PdCoGe2 (Pmn21)

This crystal was modelled from PdNiGe2 (Pmn21; itself made from NiGe by substitution) by replacing Ni by Co.

How was it computed?
Structure relaxed by PBEsol in the program VASP. Relaxed separately: the machine-learned potential MACE-MPA-0.

Computing times, on virtual CPUs of a shared server
Method | k-points | One run
PBEsol (VASP) | 11×7×7 | 2.6 min on 2 CPUs
rSCAN (VASP) | 11×7×7 | 4.3 min on 8 CPUs
MACE-MPA-0 | n/a | under 1 s on 1 CPU
One run is the wall time to compute the 8-atom cell from scratch, at fixed geometry with those k-points, plus any analysis of its bands, orbitals and charges, which differs between methods.

The density of states is a broadened average over interpolated bands, and can be 20% or more from the value at the Fermi level itself. The properties listed below are for a state with no moment on Co.

Where are the atoms?
data_PdCoGe2
_symmetry_space_group_name_H-M 'Pmn21'
_symmetry_Int_Tables_number 31
_cell_length_a 3.401
_cell_length_b 5.501
_cell_length_c 6.099
_cell_angle_alpha 90
_cell_angle_beta 90
_cell_angle_gamma 90
loop_
_atom_site_label
_atom_site_fract_x
_atom_site_fract_y
_atom_site_fract_z
Co1 0 0.7532 0.8042
Ge1 0 0.9488 0.4224
Ge2 0 0.4251 0.0815
Pd1 0 0.261 0.6919

What does the calculation predict?
Property | PBEsol | MACE-MPA-0
Formation energy (eV/atom) | −0.356 | −0.292
Volume per atom (Å³) | 14.26 | 14.79
Bulk modulus (GPa) | n/a | 132
Density of states at E_F (states/eV per atom) | 0.39 | n/a

It has no band gap in PBEsol, and the states at the Fermi level are mainly Co d.

What is known of its stability?
At 0 K, MACE-MPA-0 finds no imaginary vibration in a supercell of 64 atoms.